Relaxed structures: MgCd3Se2Te2

In MgCd3Se2Te2, every Cd atom was replaced by Zn, Hg or Pb. Each began in the structure of MgCd3Se2Te2, and the atoms and the lattice relaxed within its symmetry.

MgCd3Se2Te2 (Cmm2), relaxed in r2SCAN (VASP):
{"group": "Cmm2", "cell": {"a": 8.933, "b": 8.94, "c": 6.29}, "sites": [["Cd", "2a", 0, 0, 0.5104], ["Cd", "4c", 0.25, 0.25, 0.9822], ["Mg", "2b", 0, 0.5, 0.5288], ["Se", "4d", 0.247, 0.5, 0.7446], ["Te", "4e", 0, 0.2566, 0.2536]]}

MgHg3Se2Te2 (Cmm2), relaxed in r2SCAN (VASP):
{"group": "Cmm2", "cell": {"a": 8.973, "b": 8.984, "c": 6.309}, "sites": [["Hg", "2a", 0, 0, 0.511], ["Hg", "4c", 0.25, 0.25, 0.0156], ["Mg", "2b", 0, 0.5, 0.4561], ["Se", "4e", 0, 0.2497, 0.2559], ["Te", "4d", 0.2372, 0.5, 0.745]]}

MgPb3Se2Te2 (Cmm2), relaxed in PBEsol (GPAW):
{"group": "Cmm2", "cell": {"a": 8.814, "b": 11.998, "c": 4.566}, "sites": [["Mg", "2b", 0, 0.5, 0.5415], ["Pb", "2a", 0, 0, 0.3811], ["Pb", "4c", 0.25, 0.25, 0.8621], ["Se", "4d", 0.2411, 0, 0.826], ["Te", "4e", 0, 0.2719, 0.3505]]}

MgHg3Se2Te2 (Cmm2), held on the lattice of MgCd3Se2Te2, relaxed in r2SCAN (VASP):
{"group": "Cmm2", "cell": {"a": 8.933, "b": 8.94, "c": 6.29}, "sites": [["Hg", "2a", 0, 0, 0.4866], ["Hg", "4c", 0.25, 0.25, 0.9841], ["Mg", "2b", 0, 0.5, 0.5459], ["Se", "4d", 0.2489, 0, 0.7442], ["Te", "4e", 0, 0.2639, 0.2555]]}

MgHg3Se2Te2 (Cmm2), held on the lattice of MgCd3Se2Te2, relaxed in PBEsol (GPAW):
{"group": "Cmm2", "cell": {"a": 8.837, "b": 8.86, "c": 6.231}, "sites": [["Hg", "2a", 0, 0, 0.5163], ["Hg", "4c", 0.25, 0.25, 0.0157], ["Mg", "2b", 0, 0.5, 0.4494], ["Se", "4e", 0, 0.2452, 0.2555], ["Te", "4d", 0.2347, 0.5, 0.746]]}
